Computed properties of HfSn2S6 (R-3)

The starting structure is that of SnS2 (P-3m1), with 1/3 of the Sn replaced by Hf in one ordered arrangement.

The geometry is from PBE+D3(BJ) (VASP, 450 eV cutoff) under symmetry constraints. Single-point runs followed with the hybrid HSE06@PBE (GPAW). Values from the machine-learned potential PET-OMat-S+D3(BJ) follow a separate relaxation.

Computing times, on virtual CPUs of a shared server
Method | k-points | One run
PBE+D3(BJ) (VASP) | 5×5×5 | not given
r2SCAN+rVV10 (VASP) | 5×5×5 | not given
HSE06@PBE (GPAW) | 3×3×3 | 1.7 min on 2 CPUs
PET-OMat-S+D3(BJ) | n/a | under 1 s on 1 CPU
One run is the wall time to compute the 9-atom cell from scratch, at fixed geometry with those k-points, plus any analysis of its bands, orbitals and charges, which differs between methods.

The HSE06@PBE k-mesh misses a band edge, which was reached by a step of 0.54 eV along the PBE+D3(BJ) bands. The formation energy's elemental references include the S8 molecule.

data_HfSn2S6
_symmetry_space_group_name_H-M 'R-3'
_symmetry_Int_Tables_number 148
_cell_length_a 6.334
_cell_length_b 6.334
_cell_length_c 17.508
_cell_angle_alpha 90
_cell_angle_beta 90
_cell_angle_gamma 120
loop_
_atom_site_label
_atom_site_fract_x
_atom_site_fract_y
_atom_site_fract_z
S1 0.0008 0.3353 0.0825
Sn1 0 0 0.1662
Hf1 0 0 0.5

At 0 K, PET-OMat-S+D3(BJ) finds no imaginary vibration in a supercell of 72 atoms.

Property | Method and value
Band gap (eV) | PBE+D3(BJ) gives 0.51, HSE06@PBE gives 1.43
Formation energy (eV/atom) | PBE+D3(BJ) gives −0.847, PET-OMat-S+D3(BJ) gives −0.872
Volume per atom (Å³) | PBE+D3(BJ) gives 22.53, PET-OMat-S+D3(BJ) gives 22.36
Bulk modulus (GPa) | PET-OMat-S+D3(BJ) gives 41
Harmonic-mean electron mass (m_e) | PBE+D3(BJ) gives 0.485

In PBE+D3(BJ) the gap is indirect; the valence edge is mainly S p; the conduction edge is mainly Hf d and Sn s.